CoAl2F9 (Cmcm)

The starting structure is that of AlF3 (Cmcm), with the Al on one of its sites replaced by Co.

VASP relaxed the atoms and the lattice in PBE+U, with PBE PAW potentials (F, Al, Co), a 520 eV cutoff, Gaussian smearing of 0.05 eV, U = 3.32 eV on Co d and 4×4×3 k-points along the computed cell's own vectors. r2SCAN was run once at that geometry, with no U, from the same starting spins. The spins are collinear and spin–orbit coupling is left out, so no moment has an orbital part. An atom's moment is the part within a sphere round it, so the atoms' moments needn't add up to the cell's. In a test, such moments on V to Ni lay typically 0.2 to 0.4 μB from measured ordered moments. In a test, a search of spin orders like the one below ended with antiparallel spins for three in four known antiferromagnets, and with parallel ones for seven in eight ferromagnets.

Computing times, on virtual CPUs of a shared server
Method | k-points | Work | Runs | Total CPU time
PBE+U (VASP) | 4×4×3 | 1 cell of 24 atoms, relaxed | 17 | 19 h
r2SCAN (VASP) | 4×4×3 | 1 cell of 24 atoms, fixed geometry | 1 | 2 h
A total includes any relaxation, mostly from another method's geometry, and further runs for band edges, spin states, other properties or references, whose cells and meshes can differ.

The PBE+U formation energy is against the pure elements, each relaxed by the same method but with no U on Co. It includes the fitted corrections of Wang et al. (2021) that the Materials Project uses: −0.462 eV for each F and −1.638 eV for each Co. In a test on known compounds, such values lay typically 0.05 eV per atom from measured enthalpies, and over 0.18 in one case of ten. It doesn't show whether the crystal is stable against other compounds.

The crystal is orthorhombic (Cmcm). Its 24-atom cell in JSON:
{"lattice_angstrom": [[3.5458, -6.2096, 0.0], [3.5458, 6.2096, 0.0], [0.0, 0.0, 7.3258]], "species": ["F", "F", "F", "F", "F", "F", "F", "F", "F", "F", "F", "F", "F", "F", "F", "F", "F", "F", "Al", "Al", "Al", "Al", "Co", "Co"], "fractional": [[0.4805, 0.0172, 0.25], [0.4738, 0.5262, 0.75], [0.1974, 0.4128, 0.4688], [0.5872, 0.8026, 0.4688], [0.0172, 0.4805, 0.75], [0.9828, 0.5195, 0.25], [0.4128, 0.1974, 0.5312], [0.5872, 0.8026, 0.0312], [0.8026, 0.5872, 0.9688], [0.7829, 0.2171, 0.0082], [0.5195, 0.9828, 0.75], [0.7829, 0.2171, 0.4918], [0.2171, 0.7829, 0.5082], [0.8026, 0.5872, 0.5312], [0.2171, 0.7829, 0.9918], [0.4128, 0.1974, 0.9688], [0.5262, 0.4738, 0.25], [0.1974, 0.4128, 0.0312], [0.0, 0.5, 0.5], [0.5, 0.0, 0.0], [0.5, 0.0, 0.5], [0.0, 0.5, 0.0], [0.5, 0.5, 0.5], [0.5, 0.5, 0.0]]}

Spin moments in μB, in the same order of atoms:
PBE+U: 0.00 0.00 0.09 0.09 0.00 0.00 0.09 −0.09 −0.09 0.00 0.00 0.00 0.00 0.09 0.00 −0.09 0.00 −0.09 0.00 0.00 0.00 0.00 3.26 −3.27
r2SCAN: 0.00 0.00 0.09 0.09 0.00 0.00 0.09 −0.09 −0.09 0.00 0.00 0.00 0.00 0.09 0.00 −0.09 0.00 −0.09 0.00 0.00 0.00 0.00 3.22 −3.22

Net spin moment of the 24-atom cell: PBE+U gives 0.00 μB, r2SCAN gives 0.00 μB
Formation energy: PBE+U gives −3.308 eV/atom
Volume: PBE+U gives 13.44 Å³ per atom

In PBE+U the state given has antiparallel spins that cancel, and a gap at the computed k-points. Its spins started with sizes of 4 μB on Co. The crystal was first relaxed from a start with parallel spins, and one other pattern of signs was then tried at that geometry. That lay 75 meV per atom of Co below the first state, so it was relaxed in its turn and is the one given. The first had parallel spins, with a net moment of 8.00 μB for this cell. An order that wasn't tried may lie lower. The same was done from low starting moments on Co, which ended 53 meV per atom higher, with no moment on Co. The relaxation kept the symmetry of the atoms and their starting spins. Any distortions of under 0.02 Å were then averaged out.